Computed properties of Pb5Si3 (Cm)

This crystal was derived from Ge5Si3 (Cm; itself made from Ge by substitution) by replacing Ge by Sn, then replacing Sn by Pb.

The geometry is from r2SCAN (our DFT code, 500 eV cutoff) under symmetry constraints. Values from the hybrid HSE06 (our DFT code), PBEsol (our DFT code) and the machine-learned potential PET-OMAD-S follow a separate relaxation.

Computing times, on virtual CPUs of a shared AMD EPYC server
Method | k-points | One run
r2SCAN (our DFT code) | 9×9×5 | 3.4 min on 1 CPU
PBEsol (our DFT code) | 9×9×5 | 2.1 min on 1 CPU
MS0 (VASP) | 9×9×5 | not given
r2SCAN+SOC (our DFT code) | 9×9×5 | 2 min on 4 CPUs
HSE06 (our DFT code) | 9×9×5 | 87 s on 12 CPUs
PET-OMAD-S | n/a | under 1 s on 1 CPU
One run is the wall time to compute the 8-atom cell from scratch, at fixed geometry with those k-points, plus any analysis of its bands, orbitals and charges, which differs between methods.

HSE06 tends to make a metal's bands too wide and its moments too large, so a GGA is often nearer to measurement. The density of states is a broadened average over interpolated bands, and can be 20% or more from the value at the Fermi level itself.

Property | r2SCAN | HSE06 | PBEsol | PET-OMAD-S
Formation energy (eV/atom) | 0.374 | 0.422 | 0.444 | 0.427
Volume per atom (Å³) | 32.72 | 32.39 | 32.27 | 32.28
Bulk modulus (GPa) | n/a | n/a | n/a | 38
Density of states at E_F (states/eV per atom) | 0.15 | 0.11 | 0.17 | n/a
Highest phonon at Γ (cm⁻¹) | 292 | 302 | 288 | 287

It has no band gap in r2SCAN, and the states at the Fermi level are mainly Pb p and Si p. It has none in HSE06 either.

At 0 K, r2SCAN finds no imaginary vibration at the zone centre. In r2SCAN it is unstable against its elements.

data_Pb5Si3
_symmetry_space_group_name_H-M 'Cm'
_symmetry_Int_Tables_number 8
_cell_length_a 15.068
_cell_length_b 4.461
_cell_length_c 7.896
_cell_angle_alpha 90
_cell_angle_beta 99.43
_cell_angle_gamma 90
loop_
_atom_site_label
_atom_site_fract_x
_atom_site_fract_y
_atom_site_fract_z
Si1 0.9996 0 0.9992
Si2 0.2526 0 0.7594
Si3 0.7472 0 0.2426
Pb1 0.4336 0 0.832
Pb2 0.7036 0 0.5666
Pb3 0.5034 0 0.5045
Pb4 0.9272 0 0.2841
Pb5 0.1829 0 0.0615